Relaxed structures: Ba2TaSnO6

A uniaxial stress strained Ba2TaSnO6 along [110]. Positive strain is tensile. The atoms and the rest of the lattice relaxed, so that the only stress is the imposed one.

Ba2TaSnO6 (P4/mmm), relaxed in WC (GPAW):
{"group": "P4/mmm", "cell": {"a": 4.142, "c": 8.406}, "sites": [["Ba", "2h", 0.5, 0.5, 0.2545], ["O", "2e", 0, 0.5, 0.5], ["O", "2f", 0, 0.5, 0], ["O", "2g", 0, 0, 0.233], ["Sn", "1b", 0, 0, 0.5], ["Ta", "1a", 0, 0, 0]]}

Ba2TaSnO6 (P4/mmm), relaxed in r2SCAN+SOC (our DFT code):
{"group": "P4/mmm", "cell": {"a": 4.151, "c": 8.412}, "sites": [["Ba", "2h", 0.5, 0.5, 0.2535], ["O", "2e", 0, 0.5, 0.5], ["O", "2f", 0, 0.5, 0], ["O", "2g", 0, 0, 0.2329], ["Sn", "1b", 0, 0, 0.5], ["Ta", "1a", 0, 0, 0]]}

Ba2TaSnO6 (P4/mmm), relaxed in TM (VASP):
{"group": "P4/mmm", "cell": {"a": 4.162, "c": 8.409}, "sites": [["Ba", "2h", 0.5, 0.5, 0.2534], ["O", "2e", 0, 0.5, 0.5], ["O", "2f", 0, 0.5, 0], ["O", "2g", 0, 0, 0.2334], ["Sn", "1b", 0, 0, 0.5], ["Ta", "1a", 0, 0, 0]]}

Ba2TaSnO6 (P4/mmm), relaxed in HISS (our DFT code):
{"group": "P4/mmm", "cell": {"a": 4.125, "c": 8.252}, "sites": [["Ba", "2h", 0.5, 0.5, 0.2495], ["O", "2e", 0, 0.5, 0.5], ["O", "2f", 0, 0.5, 0], ["O", "2g", 0, 0, 0.2376], ["Sn", "1b", 0, 0, 0.5], ["Ta", "1a", 0, 0, 0]]}

Ba2TaSnO6 (P4/mmm), -1.5% uniaxial strain along [110], relaxed in r2SCAN (our DFT code):
{"group": "Cmmm", "cell": {"a": 5.784, "b": 5.905, "c": 8.446}, "sites": [["Ba", "4l", 0, 0.5, 0.2536], ["O", "4e", 0.25, 0.25, 0], ["O", "4f", 0.25, 0.25, 0.5], ["O", "4k", 0, 0, 0.2322], ["Sn", "2d", 0, 0, 0.5], ["Ta", "2a", 0, 0, 0]]}

Ba2TaSnO6 (P4/mmm), -1.5% uniaxial strain along [110], relaxed in PBEsol (our DFT code):
{"group": "Cmmm", "cell": {"a": 5.762, "b": 5.885, "c": 8.422}, "sites": [["Ba", "4l", 0, 0.5, 0.2542], ["O", "4e", 0.25, 0.25, 0], ["O", "4f", 0.25, 0.25, 0.5], ["O", "4k", 0, 0, 0.2322], ["Sn", "2d", 0, 0, 0.5], ["Ta", "2a", 0, 0, 0]]}

Ba2TaSnO6 (P4/mmm), -1.5% uniaxial strain along [110], relaxed in r2SCAN+SOC (our DFT code):
{"group": "Cmmm", "cell": {"a": 5.783, "b": 5.903, "c": 8.44}, "sites": [["Ba", "4l", 0, 0.5, 0.2535], ["O", "4e", 0.25, 0.25, 0], ["O", "4f", 0.25, 0.25, 0.5], ["O", "4k", 0, 0, 0.2326], ["Sn", "2d", 0, 0, 0.5], ["Ta", "2a", 0, 0, 0]]}

Ba2TaSnO6 (P4/mmm), -1.5% uniaxial strain along [110], relaxed in TM (VASP):
{"group": "Cmmm", "cell": {"a": 5.798, "b": 5.92, "c": 8.433}, "sites": [["Ba", "4l", 0, 0.5, 0.2534], ["O", "4e", 0.25, 0.25, 0], ["O", "4f", 0.25, 0.25, 0.5], ["O", "4k", 0, 0, 0.2332], ["Sn", "2d", 0, 0, 0.5], ["Ta", "2a", 0, 0, 0]]}

Ba2TaSnO6 (P4/mmm), -1.5% uniaxial strain along [110], relaxed in HSE06 (our DFT code):
{"group": "Cmmm", "cell": {"a": 5.773, "b": 5.893, "c": 8.464}, "sites": [["Ba", "4l", 0, 0.5, 0.2542], ["O", "4e", 0.25, 0.25, 0], ["O", "4f", 0.25, 0.25, 0.5], ["O", "4k", 0, 0, 0.2309], ["Sn", "2d", 0, 0, 0.5], ["Ta", "2a", 0, 0, 0]]}

Ba2TaSnO6 (P4/mmm), -1.5% uniaxial strain along [110], relaxed in HISS (our DFT code):
{"group": "Cmmm", "cell": {"a": 5.745, "b": 5.866, "c": 8.276}, "sites": [["Ba", "4l", 0, 0.5, 0.2494], ["O", "4e", 0.25, 0.25, 0], ["O", "4f", 0.25, 0.25, 0.5], ["O", "4k", 0, 0, 0.2375], ["Sn", "2d", 0, 0, 0.5], ["Ta", "2a", 0, 0, 0]]}

Ba2TaSnO6 (P4/mmm), -0.75% uniaxial strain along [110], relaxed in r2SCAN (our DFT code):
{"group": "Cmmm", "cell": {"a": 5.829, "b": 5.888, "c": 8.431}, "sites": [["Ba", "4l", 0, 0.5, 0.2536], ["O", "4e", 0.25, 0.25, 0], ["O", "4f", 0.25, 0.25, 0.5], ["O", "4k", 0, 0, 0.2324], ["Sn", "2d", 0, 0, 0.5], ["Ta", "2a", 0, 0, 0]]}

Ba2TaSnO6 (P4/mmm), -0.75% uniaxial strain along [110], relaxed in PBEsol (our DFT code):
{"group": "Cmmm", "cell": {"a": 5.806, "b": 5.868, "c": 8.409}, "sites": [["Ba", "4l", 0, 0.5, 0.2542], ["O", "4e", 0.25, 0.25, 0], ["O", "4f", 0.25, 0.25, 0.5], ["O", "4k", 0, 0, 0.2323], ["Sn", "2d", 0, 0, 0.5], ["Ta", "2a", 0, 0, 0]]}

Ba2TaSnO6 (P4/mmm), -0.75% uniaxial strain along [110], relaxed in r2SCAN+SOC (our DFT code):
{"group": "Cmmm", "cell": {"a": 5.827, "b": 5.886, "c": 8.426}, "sites": [["Ba", "4l", 0, 0.5, 0.2535], ["O", "4e", 0.25, 0.25, 0], ["O", "4f", 0.25, 0.25, 0.5], ["O", "4k", 0, 0, 0.2327], ["Sn", "2d", 0, 0, 0.5], ["Ta", "2a", 0, 0, 0]]}

Ba2TaSnO6 (P4/mmm), -0.75% uniaxial strain along [110], relaxed in TM (VASP):
{"group": "Cmmm", "cell": {"a": 5.842, "b": 5.903, "c": 8.421}, "sites": [["Ba", "4l", 0, 0.5, 0.2534], ["O", "4e", 0.25, 0.25, 0], ["O", "4f", 0.25, 0.25, 0.5], ["O", "4k", 0, 0, 0.2333], ["Sn", "2d", 0, 0, 0.5], ["Ta", "2a", 0, 0, 0]]}

Ba2TaSnO6 (P4/mmm), -0.75% uniaxial strain along [110], relaxed in HSE06 (our DFT code):
{"group": "Cmmm", "cell": {"a": 5.817, "b": 5.877, "c": 8.45}, "sites": [["Ba", "4l", 0, 0.5, 0.2543], ["O", "4e", 0.25, 0.25, 0], ["O", "4f", 0.25, 0.25, 0.5], ["O", "4k", 0, 0, 0.231], ["Sn", "2d", 0, 0, 0.5], ["Ta", "2a", 0, 0, 0]]}

Ba2TaSnO6 (P4/mmm), -0.75% uniaxial strain along [110], relaxed in HISS (our DFT code):
{"group": "Cmmm", "cell": {"a": 5.789, "b": 5.849, "c": 8.263}, "sites": [["Ba", "4l", 0, 0.5, 0.2494], ["O", "4e", 0.25, 0.25, 0], ["O", "4f", 0.25, 0.25, 0.5], ["O", "4k", 0, 0, 0.2376], ["Sn", "2d", 0, 0, 0.5], ["Ta", "2a", 0, 0, 0]]}

Ba2TaSnO6 (P4/mmm), +0.75% uniaxial strain along [110], relaxed in r2SCAN (our DFT code):
{"group": "Cmmm", "cell": {"a": 5.857, "b": 5.917, "c": 8.404}, "sites": [["Ba", "4l", 0, 0.5, 0.2536], ["O", "4e", 0.25, 0.25, 0], ["O", "4f", 0.25, 0.25, 0.5], ["O", "4k", 0, 0, 0.2327], ["Sn", "2d", 0, 0, 0.5], ["Ta", "2a", 0, 0, 0]]}

Ba2TaSnO6 (P4/mmm), +0.75% uniaxial strain along [110], relaxed in PBEsol (our DFT code):
{"group": "Cmmm", "cell": {"a": 5.833, "b": 5.894, "c": 8.384}, "sites": [["Ba", "4l", 0, 0.5, 0.2543], ["O", "4e", 0.25, 0.25, 0], ["O", "4f", 0.25, 0.25, 0.5], ["O", "4k", 0, 0, 0.2325], ["Sn", "2d", 0, 0, 0.5], ["Ta", "2a", 0, 0, 0]]}

Ba2TaSnO6 (P4/mmm), +0.75% uniaxial strain along [110], relaxed in r2SCAN+SOC (our DFT code):
{"group": "Cmmm", "cell": {"a": 5.856, "b": 5.915, "c": 8.398}, "sites": [["Ba", "4l", 0, 0.5, 0.2535], ["O", "4e", 0.25, 0.25, 0], ["O", "4f", 0.25, 0.25, 0.5], ["O", "4k", 0, 0, 0.233], ["Sn", "2d", 0, 0, 0.5], ["Ta", "2a", 0, 0, 0]]}

Ba2TaSnO6 (P4/mmm), +0.75% uniaxial strain along [110], relaxed in TM (VASP):
{"group": "Cmmm", "cell": {"a": 5.869, "b": 5.93, "c": 8.397}, "sites": [["Ba", "4l", 0, 0.5, 0.2534], ["O", "4e", 0.25, 0.25, 0], ["O", "4f", 0.25, 0.25, 0.5], ["O", "4k", 0, 0, 0.2335], ["Sn", "2d", 0, 0, 0.5], ["Ta", "2a", 0, 0, 0]]}

Ba2TaSnO6 (P4/mmm), +0.75% uniaxial strain along [110], relaxed in HSE06 (our DFT code):
{"group": "Cmmm", "cell": {"a": 5.845, "b": 5.905, "c": 8.421}, "sites": [["Ba", "4l", 0, 0.5, 0.2543], ["O", "4e", 0.25, 0.25, 0], ["O", "4f", 0.25, 0.25, 0.5], ["O", "4k", 0, 0, 0.2313], ["Sn", "2d", 0, 0, 0.5], ["Ta", "2a", 0, 0, 0]]}

Ba2TaSnO6 (P4/mmm), +0.75% uniaxial strain along [110], relaxed in HISS (our DFT code):
{"group": "Cmmm", "cell": {"a": 5.817, "b": 5.876, "c": 8.237}, "sites": [["Ba", "4l", 0, 0.5, 0.2494], ["O", "4e", 0.25, 0.25, 0], ["O", "4f", 0.25, 0.25, 0.5], ["O", "4k", 0, 0, 0.2378], ["Sn", "2d", 0, 0, 0.5], ["Ta", "2a", 0, 0, 0]]}

Ba2TaSnO6 (P4/mmm), +1.5% uniaxial strain along [110], relaxed in r2SCAN (our DFT code):
{"group": "Cmmm", "cell": {"a": 5.843, "b": 5.961, "c": 8.39}, "sites": [["Ba", "4l", 0, 0.5, 0.2537], ["O", "4e", 0.25, 0.25, 0], ["O", "4f", 0.25, 0.25, 0.5], ["O", "4k", 0, 0, 0.2328], ["Sn", "2d", 0, 0, 0.5], ["Ta", "2a", 0, 0, 0]]}

Ba2TaSnO6 (P4/mmm), +1.5% uniaxial strain along [110], relaxed in PBEsol (our DFT code):
{"group": "Cmmm", "cell": {"a": 5.817, "b": 5.938, "c": 8.372}, "sites": [["Ba", "4l", 0, 0.5, 0.2543], ["O", "4e", 0.25, 0.25, 0], ["O", "4f", 0.25, 0.25, 0.5], ["O", "4k", 0, 0, 0.2326], ["Sn", "2d", 0, 0, 0.5], ["Ta", "2a", 0, 0, 0]]}

Ba2TaSnO6 (P4/mmm), +1.5% uniaxial strain along [110], relaxed in WC (GPAW):
{"group": "Cmmm", "cell": {"a": 5.825, "b": 5.945, "c": 8.381}, "sites": [["Ba", "4l", 0, 0.5, 0.2545], ["O", "4e", 0.25, 0.25, 0], ["O", "4f", 0.25, 0.25, 0.5], ["O", "4k", 0, 0, 0.2332], ["Sn", "2d", 0, 0, 0.5], ["Ta", "2a", 0, 0, 0]]}

Ba2TaSnO6 (P4/mmm), +1.5% uniaxial strain along [110], relaxed in r2SCAN+SOC (our DFT code):
{"group": "Cmmm", "cell": {"a": 5.841, "b": 5.959, "c": 8.385}, "sites": [["Ba", "4l", 0, 0.5, 0.2535], ["O", "4e", 0.25, 0.25, 0], ["O", "4f", 0.25, 0.25, 0.5], ["O", "4k", 0, 0, 0.2331], ["Sn", "2d", 0, 0, 0.5], ["Ta", "2a", 0, 0, 0]]}

Ba2TaSnO6 (P4/mmm), +1.5% uniaxial strain along [110], relaxed in TM (VASP):
{"group": "Cmmm", "cell": {"a": 5.854, "b": 5.974, "c": 8.385}, "sites": [["Ba", "4l", 0, 0.5, 0.2534], ["O", "4e", 0.25, 0.25, 0], ["O", "4f", 0.25, 0.25, 0.5], ["O", "4k", 0, 0, 0.2336], ["Sn", "2d", 0, 0, 0.5], ["Ta", "2a", 0, 0, 0]]}

Ba2TaSnO6 (P4/mmm), +1.5% uniaxial strain along [110], relaxed in HSE06 (our DFT code):
{"group": "Cmmm", "cell": {"a": 5.83, "b": 5.949, "c": 8.408}, "sites": [["Ba", "4l", 0, 0.5, 0.2543], ["O", "4e", 0.25, 0.25, 0], ["O", "4f", 0.25, 0.25, 0.5], ["O", "4k", 0, 0, 0.2315], ["Sn", "2d", 0, 0, 0.5], ["Ta", "2a", 0, 0, 0]]}

Ba2TaSnO6 (P4/mmm), +1.5% uniaxial strain along [110], relaxed in HISS (our DFT code):
{"group": "Cmmm", "cell": {"a": 5.802, "b": 5.92, "c": 8.225}, "sites": [["Ba", "4l", 0, 0.5, 0.2494], ["O", "4e", 0.25, 0.25, 0], ["O", "4f", 0.25, 0.25, 0.5], ["O", "4k", 0, 0, 0.2379], ["Sn", "2d", 0, 0, 0.5], ["Ta", "2a", 0, 0, 0]]}

Ba2TaSnO6 (P4/mmm), +1.5% uniaxial strain along [110], other dimensions held, relaxed in r2SCAN (our DFT code):
{"group": "Cmmm", "cell": {"a": 5.873, "b": 5.961, "c": 8.418}, "sites": [["Ba", "4l", 0, 0.5, 0.2539], ["O", "4e", 0.25, 0.25, 0], ["O", "4f", 0.25, 0.25, 0.5], ["O", "4k", 0, 0, 0.2321], ["Sn", "2d", 0, 0, 0.5], ["Ta", "2a", 0, 0, 0]]}

Ba2TaSnO6 (P4/mmm), +1.5% uniaxial strain along [110], other dimensions held, relaxed in PBEsol (our DFT code):
{"group": "Cmmm", "cell": {"a": 5.85, "b": 5.938, "c": 8.397}, "sites": [["Ba", "4l", 0, 0.5, 0.2545], ["O", "4e", 0.25, 0.25, 0], ["O", "4f", 0.25, 0.25, 0.5], ["O", "4k", 0, 0, 0.232], ["Sn", "2d", 0, 0, 0.5], ["Ta", "2a", 0, 0, 0]]}

Ba2TaSnO6 (P4/mmm), +1.5% uniaxial strain along [110], other dimensions held, relaxed in r2SCAN+SOC (our DFT code):
{"group": "Cmmm", "cell": {"a": 5.871, "b": 5.959, "c": 8.412}, "sites": [["Ba", "4l", 0, 0.5, 0.2538], ["O", "4e", 0.25, 0.25, 0], ["O", "4f", 0.25, 0.25, 0.5], ["O", "4k", 0, 0, 0.2323], ["Sn", "2d", 0, 0, 0.5], ["Ta", "2a", 0, 0, 0]]}

Ba2TaSnO6 (P4/mmm), +1.5% uniaxial strain along [110], other dimensions held, relaxed in TM (VASP):
{"group": "Cmmm", "cell": {"a": 5.886, "b": 5.974, "c": 8.409}, "sites": [["Ba", "4l", 0, 0.5, 0.2536], ["O", "4e", 0.25, 0.25, 0], ["O", "4f", 0.25, 0.25, 0.5], ["O", "4k", 0, 0, 0.2329], ["Sn", "2d", 0, 0, 0.5], ["Ta", "2a", 0, 0, 0]]}

Ba2TaSnO6 (P4/mmm), +1.5% uniaxial strain along [110], other dimensions held, relaxed in HSE06 (our DFT code):
{"group": "Cmmm", "cell": {"a": 5.861, "b": 5.949, "c": 8.434}, "sites": [["Ba", "4l", 0, 0.5, 0.2546], ["O", "4e", 0.25, 0.25, 0], ["O", "4f", 0.25, 0.25, 0.5], ["O", "4k", 0, 0, 0.2307], ["Sn", "2d", 0, 0, 0.5], ["Ta", "2a", 0, 0, 0]]}

Ba2TaSnO6 (P4/mmm), +1.5% uniaxial strain along [110], other dimensions held, relaxed in HISS (our DFT code):
{"group": "Cmmm", "cell": {"a": 5.833, "b": 5.92, "c": 8.255}, "sites": [["Ba", "4l", 0, 0.5, 0.2502], ["O", "4e", 0.25, 0.25, 0], ["O", "4f", 0.25, 0.25, 0.5], ["O", "4k", 0, 0, 0.2368], ["Sn", "2d", 0, 0, 0.5], ["Ta", "2a", 0, 0, 0]]}
